Relaxed structures: Ti2TaNbC4

In Ti2TaNbC4, one C atom in 16 (next to 2 Nb, 2 Ta and 2 Ti) was replaced by Si or P. All runs used one cell of 32 atoms, in which the atoms and the lattice relaxed.

Ti2TaNbC4 (I4/mmm), relaxed in r2SCAN:
{"group": "I4/mmm", "cell": {"a": 4.412, "c": 8.792}, "sites": [["C", "4c", 0, 0.5, 0], ["C", "4e", 0, 0, 0.2486], ["Nb", "2b", 0, 0, 0.5], ["Ta", "2a", 0, 0, 0], ["Ti", "4d", 0, 0.5, 0.25]]}

Ti2TaNbC4 (I4/mmm), relaxed in PBEsol:
{"group": "I4/mmm", "cell": {"a": 4.382, "c": 8.73}, "sites": [["C", "4c", 0, 0.5, 0], ["C", "4e", 0, 0, 0.249], ["Nb", "2b", 0, 0, 0.5], ["Ta", "2a", 0, 0, 0], ["Ti", "4d", 0, 0.5, 0.25]]}

Ti2TaNbC4 (I4/mmm), relaxed in r2SCAN+rVV10+SOC:
{"group": "I4/mmm", "cell": {"a": 4.404, "c": 8.775}, "sites": [["C", "4c", 0, 0.5, 0], ["C", "4e", 0, 0, 0.2486], ["Nb", "2b", 0, 0, 0.5], ["Ta", "2a", 0, 0, 0], ["Ti", "4d", 0, 0.5, 0.25]]}

Ti2TaNbC4 (I4/mmm), relaxed in HSE06:
{"group": "I4/mmm", "cell": {"a": 4.389, "c": 8.752}, "sites": [["C", "4c", 0, 0.5, 0], ["C", "4e", 0, 0, 0.249], ["Nb", "2b", 0, 0, 0.5], ["Ta", "2a", 0, 0, 0], ["Ti", "4d", 0, 0.5, 0.25]]}

Si substituting for C (next to 2 Nb, 2 Ta and 2 Ti) in Ti2TaNbC4 (I4/mmm), 1 in 16, relaxed in r2SCAN:
{"group": "Fmmm", "cell": {"a": 8.938, "b": 8.953, "c": 17.697}, "sites": [["C", "4a", 0, 0, 0], ["C", "8e", 0.25, 0.25, 0], ["C", "8f", 0.25, 0.25, 0.25], ["C", "8i", 0, 0, 0.2485], ["C", "16m", 0, 0.2494, 0.125], ["C", "16n", 0.2498, 0, 0.1265], ["Nb", "8c", 0, 0.25, 0.25], ["Nb", "8g", 0.2356, 0, 0], ["Si", "4b", 0, 0, 0.5], ["Ta", "8d", 0.25, 0, 0.25], ["Ta", "8h", 0, 0.2345, 0], ["Ti", "8i", 0, 0, 0.128], ["Ti", "8i", 0, 0, 0.3664], ["Ti", "16j", 0.25, 0.25, 0.1254]]}

Si substituting for C (next to 2 Nb, 2 Ta and 2 Ti) in Ti2TaNbC4 (I4/mmm), 1 in 16, relaxed in PBEsol:
{"group": "Fmmm", "cell": {"a": 8.876, "b": 8.891, "c": 17.579}, "sites": [["C", "4a", 0, 0, 0], ["C", "8e", 0.25, 0.25, 0], ["C", "8f", 0.25, 0.25, 0.25], ["C", "8i", 0, 0, 0.2483], ["C", "16m", 0, 0.2498, 0.125], ["C", "16n", 0.2499, 0, 0.3738], ["Nb", "8c", 0, 0.25, 0.25], ["Nb", "8g", 0.2353, 0, 0], ["Si", "4b", 0, 0, 0.5], ["Ta", "8d", 0.25, 0, 0.25], ["Ta", "8h", 0, 0.2343, 0], ["Ti", "8i", 0, 0, 0.1277], ["Ti", "8i", 0, 0, 0.3661], ["Ti", "16j", 0.25, 0.25, 0.1253]]}

Si substituting for C (next to 2 Nb, 2 Ta and 2 Ti) in Ti2TaNbC4 (I4/mmm), 1 in 16, relaxed in r2SCAN+rVV10+SOC:
{"group": "Fmmm", "cell": {"a": 8.921, "b": 8.936, "c": 17.665}, "sites": [["C", "4a", 0, 0, 0], ["C", "8e", 0.25, 0.25, 0], ["C", "8f", 0.25, 0.25, 0.25], ["C", "8i", 0, 0, 0.2484], ["C", "16m", 0, 0.2494, 0.1249], ["C", "16n", 0.2498, 0, 0.1265], ["Nb", "8c", 0, 0.25, 0.25], ["Nb", "8g", 0.2356, 0, 0], ["Si", "4b", 0, 0, 0.5], ["Ta", "8d", 0.25, 0, 0.25], ["Ta", "8h", 0, 0.2346, 0], ["Ti", "8i", 0, 0, 0.1279], ["Ti", "8i", 0, 0, 0.3664], ["Ti", "16j", 0.25, 0.25, 0.1255]]}

Si substituting for C (next to 2 Nb, 2 Ta and 2 Ti) in Ti2TaNbC4 (I4/mmm), 1 in 16, relaxed in HSE06:
{"group": "Fmmm", "cell": {"a": 8.894, "b": 8.91, "c": 17.605}, "sites": [["C", "4a", 0, 0, 0], ["C", "8e", 0.25, 0.25, 0], ["C", "8f", 0.25, 0.25, 0.25], ["C", "8i", 0, 0, 0.2485], ["C", "16m", 0, 0.2495, 0.1252], ["C", "16n", 0.2499, 0, 0.1262], ["Nb", "8c", 0, 0.25, 0.25], ["Nb", "8g", 0.2351, 0, 0], ["Si", "4b", 0, 0, 0.5], ["Ta", "8d", 0.25, 0, 0.25], ["Ta", "8h", 0, 0.2343, 0], ["Ti", "8i", 0, 0, 0.1279], ["Ti", "8i", 0, 0, 0.3663], ["Ti", "16j", 0.25, 0.25, 0.1253]]}

P substituting for C (next to 2 Nb, 2 Ta and 2 Ti) in Ti2TaNbC4 (I4/mmm), 1 in 16, relaxed in r2SCAN:
{"group": "Fmmm", "cell": {"a": 8.934, "b": 8.942, "c": 17.682}, "sites": [["C", "4a", 0, 0, 0], ["C", "8e", 0.25, 0.25, 0], ["C", "8f", 0.25, 0.25, 0.25], ["C", "8i", 0, 0, 0.2487], ["C", "16m", 0, 0.2498, 0.1247], ["C", "16n", 0.2499, 0, 0.3738], ["Nb", "8c", 0, 0.25, 0.25], ["Nb", "8g", 0.2337, 0, 0], ["P", "4b", 0, 0, 0.5], ["Ta", "8d", 0.25, 0, 0.25], ["Ta", "8h", 0, 0.234, 0], ["Ti", "8i", 0, 0, 0.1279], ["Ti", "8i", 0, 0, 0.3673], ["Ti", "16j", 0.25, 0.25, 0.1255]]}

P substituting for C (next to 2 Nb, 2 Ta and 2 Ti) in Ti2TaNbC4 (I4/mmm), 1 in 16, relaxed in PBEsol:
{"group": "Fmmm", "cell": {"a": 8.872, "b": 8.881, "c": 17.559}, "sites": [["C", "4a", 0, 0, 0], ["C", "8e", 0.25, 0.25, 0], ["C", "8f", 0.25, 0.25, 0.25], ["C", "8i", 0, 0, 0.2485], ["C", "16m", 0, 0.25, 0.3752], ["C", "16n", 0.2497, 0, 0.3741], ["Nb", "8c", 0, 0.25, 0.25], ["Nb", "8g", 0.2342, 0, 0], ["P", "4b", 0, 0, 0.5], ["Ta", "8d", 0.25, 0, 0.25], ["Ta", "8h", 0, 0.2343, 0], ["Ti", "8i", 0, 0, 0.1273], ["Ti", "8i", 0, 0, 0.3673], ["Ti", "16j", 0.25, 0.25, 0.1254]]}

P substituting for C (next to 2 Nb, 2 Ta and 2 Ti) in Ti2TaNbC4 (I4/mmm), 1 in 16, relaxed in r2SCAN+rVV10+SOC:
{"group": "Fmmm", "cell": {"a": 8.918, "b": 8.926, "c": 17.647}, "sites": [["C", "4a", 0, 0, 0], ["C", "8e", 0.25, 0.25, 0], ["C", "8f", 0.25, 0.25, 0.25], ["C", "8i", 0, 0, 0.2486], ["C", "16m", 0, 0.2499, 0.1247], ["C", "16n", 0.2498, 0, 0.3737], ["Nb", "8c", 0, 0.25, 0.25], ["Nb", "8g", 0.2337, 0, 0], ["P", "4b", 0, 0, 0.5], ["Ta", "8d", 0.25, 0, 0.25], ["Ta", "8h", 0, 0.2339, 0], ["Ti", "8i", 0, 0, 0.1277], ["Ti", "8i", 0, 0, 0.3674], ["Ti", "16j", 0.25, 0.25, 0.1254]]}

P substituting for C (next to 2 Nb, 2 Ta and 2 Ti) in Ti2TaNbC4 (I4/mmm), 1 in 16, relaxed in HSE06:
{"group": "Fmmm", "cell": {"a": 8.889, "b": 8.897, "c": 17.594}, "sites": [["C", "4a", 0, 0, 0], ["C", "8e", 0.25, 0.25, 0], ["C", "8f", 0.25, 0.25, 0.25], ["C", "8i", 0, 0, 0.2487], ["C", "16m", 0, 0.25, 0.3751], ["C", "16n", 0.2497, 0, 0.374], ["Nb", "8c", 0, 0.25, 0.25], ["Nb", "8g", 0.2332, 0, 0], ["P", "4b", 0, 0, 0.5], ["Ta", "8d", 0.25, 0, 0.25], ["Ta", "8h", 0, 0.2339, 0], ["Ti", "8i", 0, 0, 0.1278], ["Ti", "8i", 0, 0, 0.3672], ["Ti", "16j", 0.25, 0.25, 0.1254]]}
